Relaxed structures: HfSi5N8

Biaxial strain was applied to HfSi5N8 in the (001) plane. Positive strain is tensile. Indices refer to the conventional cell of the ordered crystal (I-4). The atoms and the rest of the lattice relaxed, so that the only stress is the imposed one.

HfSi5N8 (I-4), relaxed in HSE06 (VASP):
{"group": "I-4", "cell": {"a": 6.648, "c": 6.576}, "sites": [["Hf", "2a", 0, 0, 0], ["N", "8g", 0.0371, 0.7236, 0.3984], ["N", "8g", 0.0412, 0.7574, 0.8308], ["Si", "2c", 0, 0.5, 0.25], ["Si", "8g", 0.1125, 0.253, 0.622]]}

HfSi5N8 (I-4), relaxed in PBEsol (GPAW):
{"group": "I-4", "cell": {"a": 6.692, "c": 6.599}, "sites": [["Hf", "2a", 0, 0, 0], ["N", "8g", 0.0365, 0.7243, 0.3973], ["N", "8g", 0.0404, 0.7566, 0.8319], ["Si", "2c", 0, 0.5, 0.25], ["Si", "8g", 0.1128, 0.2526, 0.6217]]}

HfSi5N8 (I-4), relaxed in SCAN+rVV10 (VASP):
{"group": "I-4", "cell": {"a": 6.639, "c": 6.572}, "sites": [["Hf", "2a", 0, 0, 0], ["N", "8g", 0.0368, 0.7234, 0.3987], ["N", "8g", 0.0409, 0.7578, 0.8309], ["Si", "2c", 0, 0.5, 0.25], ["Si", "8g", 0.113, 0.2529, 0.6222]]}

HfSi5N8 (I-4), +1% biaxial strain in the (001) plane, relaxed in HSE06 (VASP):
{"group": "I-4", "cell": {"a": 6.714, "c": 6.487}, "sites": [["Hf", "2a", 0, 0, 0], ["N", "8g", 0.0377, 0.7247, 0.3965], ["N", "8g", 0.0418, 0.7564, 0.8324], ["Si", "2c", 0, 0.5, 0.25], ["Si", "8g", 0.113, 0.2532, 0.622]]}

HfSi5N8 (I-4), +1% biaxial strain in the (001) plane, relaxed in PBEsol (GPAW):
{"group": "I-4", "cell": {"a": 6.759, "c": 6.503}, "sites": [["Hf", "2a", 0, 0, 0], ["N", "8g", 0.0371, 0.7256, 0.3952], ["N", "8g", 0.0411, 0.7555, 0.8336], ["Si", "2c", 0, 0.5, 0.25], ["Si", "8g", 0.1134, 0.2527, 0.6217]]}

HfSi5N8 (I-4), +1% biaxial strain in the (001) plane, relaxed in r2SCAN (VASP):
{"group": "I-4", "cell": {"a": 6.728, "c": 6.496}, "sites": [["Hf", "2a", 0, 0, 0], ["N", "8g", 0.0377, 0.7246, 0.3967], ["N", "8g", 0.042, 0.7564, 0.8322], ["Si", "2c", 0, 0.5, 0.25], ["Si", "8g", 0.1133, 0.2532, 0.6222]]}

HfSi5N8 (I-4), +1% biaxial strain in the (001) plane, relaxed in SCAN+rVV10 (VASP):
{"group": "I-4", "cell": {"a": 6.705, "c": 6.483}, "sites": [["Hf", "2a", 0, 0, 0], ["N", "8g", 0.0375, 0.7245, 0.3968], ["N", "8g", 0.0416, 0.7567, 0.8325], ["Si", "2c", 0, 0.5, 0.25], ["Si", "8g", 0.1135, 0.2531, 0.6222]]}

HfSi5N8 (I-4), +2% biaxial strain in the (001) plane, relaxed in HSE06 (VASP):
{"group": "I-4", "cell": {"a": 6.781, "c": 6.399}, "sites": [["Hf", "2a", 0, 0, 0], ["N", "8g", 0.0383, 0.7259, 0.3945], ["N", "8g", 0.0424, 0.7553, 0.8342], ["Si", "2c", 0, 0.5, 0.25], ["Si", "8g", 0.1134, 0.2535, 0.622]]}

HfSi5N8 (I-4), +2% biaxial strain in the (001) plane, relaxed in PBEsol (GPAW):
{"group": "I-4", "cell": {"a": 6.826, "c": 6.406}, "sites": [["Hf", "2a", 0, 0, 0], ["N", "8g", 0.0377, 0.727, 0.3929], ["N", "8g", 0.0418, 0.7543, 0.8355], ["Si", "2c", 0, 0.5, 0.25], ["Si", "8g", 0.1138, 0.253, 0.6217]]}

HfSi5N8 (I-4), +2% biaxial strain in the (001) plane, relaxed in r2SCAN (VASP):
{"group": "I-4", "cell": {"a": 6.795, "c": 6.409}, "sites": [["Hf", "2a", 0, 0, 0], ["N", "8g", 0.0383, 0.7257, 0.3946], ["N", "8g", 0.0426, 0.7553, 0.834], ["Si", "2c", 0, 0.5, 0.25], ["Si", "8g", 0.1136, 0.2534, 0.6222]]}

HfSi5N8 (I-4), +2% biaxial strain in the (001) plane, relaxed in SCAN+rVV10 (VASP):
{"group": "I-4", "cell": {"a": 6.772, "c": 6.394}, "sites": [["Hf", "2a", 0, 0, 0], ["N", "8g", 0.0381, 0.7257, 0.3947], ["N", "8g", 0.0422, 0.7556, 0.8344], ["Si", "2c", 0, 0.5, 0.25], ["Si", "8g", 0.1138, 0.2533, 0.6222]]}

HfSi5N8 (I-4), +3% biaxial strain in the (001) plane, relaxed in HSE06 (VASP):
{"group": "I-4", "cell": {"a": 6.847, "c": 6.313}, "sites": [["Hf", "2a", 0, 0, 0], ["N", "8g", 0.0388, 0.7271, 0.3924], ["N", "8g", 0.043, 0.7542, 0.836], ["Si", "2c", 0, 0.5, 0.25], ["Si", "8g", 0.1136, 0.2538, 0.6221]]}

HfSi5N8 (I-4), +3% biaxial strain in the (001) plane, relaxed in PBEsol (GPAW):
{"group": "I-4", "cell": {"a": 6.893, "c": 6.311}, "sites": [["Hf", "2a", 0, 0, 0], ["N", "8g", 0.0383, 0.7285, 0.3903], ["N", "8g", 0.0423, 0.7529, 0.8378], ["Si", "2c", 0, 0.5, 0.25], ["Si", "8g", 0.1139, 0.2532, 0.6217]]}

HfSi5N8 (I-4), +3% biaxial strain in the (001) plane, relaxed in r2SCAN (VASP):
{"group": "I-4", "cell": {"a": 6.861, "c": 6.324}, "sites": [["Hf", "2a", 0, 0, 0], ["N", "8g", 0.0388, 0.727, 0.3925], ["N", "8g", 0.0432, 0.7542, 0.8359], ["Si", "2c", 0, 0.5, 0.25], ["Si", "8g", 0.1137, 0.2537, 0.6223]]}

HfSi5N8 (I-4), +3% biaxial strain in the (001) plane, relaxed in SCAN+rVV10 (VASP):
{"group": "I-4", "cell": {"a": 6.838, "c": 6.308}, "sites": [["Hf", "2a", 0, 0, 0], ["N", "8g", 0.0387, 0.727, 0.3925], ["N", "8g", 0.0428, 0.7544, 0.8365], ["Si", "2c", 0, 0.5, 0.25], ["Si", "8g", 0.1139, 0.2536, 0.6224]]}

HfSi5N8 (I-4), +3% biaxial strain in the (001) plane, other dimensions held, relaxed in HSE06 (VASP):
{"group": "I-4", "cell": {"a": 6.847, "c": 6.576}, "sites": [["Hf", "2a", 0, 0, 0], ["N", "8g", 0.0393, 0.7225, 0.3987], ["N", "8g", 0.0434, 0.7587, 0.8309], ["Si", "2c", 0, 0.5, 0.25], ["Si", "8g", 0.1134, 0.2543, 0.6227]]}

HfSi5N8 (I-4), +3% biaxial strain in the (001) plane, other dimensions held, relaxed in PBEsol (GPAW):
{"group": "I-4", "cell": {"a": 6.893, "c": 6.599}, "sites": [["Hf", "2a", 0, 0, 0], ["N", "8g", 0.039, 0.723, 0.398], ["N", "8g", 0.0432, 0.7584, 0.8315], ["Si", "2c", 0, 0.5, 0.25], ["Si", "8g", 0.1138, 0.2538, 0.6224]]}

HfSi5N8 (I-4), +3% biaxial strain in the (001) plane, other dimensions held, relaxed in r2SCAN (VASP):
{"group": "I-4", "cell": {"a": 6.861, "c": 6.584}, "sites": [["Hf", "2a", 0, 0, 0], ["N", "8g", 0.0392, 0.7225, 0.3987], ["N", "8g", 0.0435, 0.7586, 0.8308], ["Si", "2c", 0, 0.5, 0.25], ["Si", "8g", 0.1136, 0.2543, 0.6229]]}

HfSi5N8 (I-4), +3% biaxial strain in the (001) plane, other dimensions held, relaxed in SCAN+rVV10 (VASP):
{"group": "I-4", "cell": {"a": 6.838, "c": 6.572}, "sites": [["Hf", "2a", 0, 0, 0], ["N", "8g", 0.0388, 0.7228, 0.3987], ["N", "8g", 0.0431, 0.7588, 0.8314], ["Si", "2c", 0, 0.5, 0.25], ["Si", "8g", 0.1137, 0.254, 0.623]]}
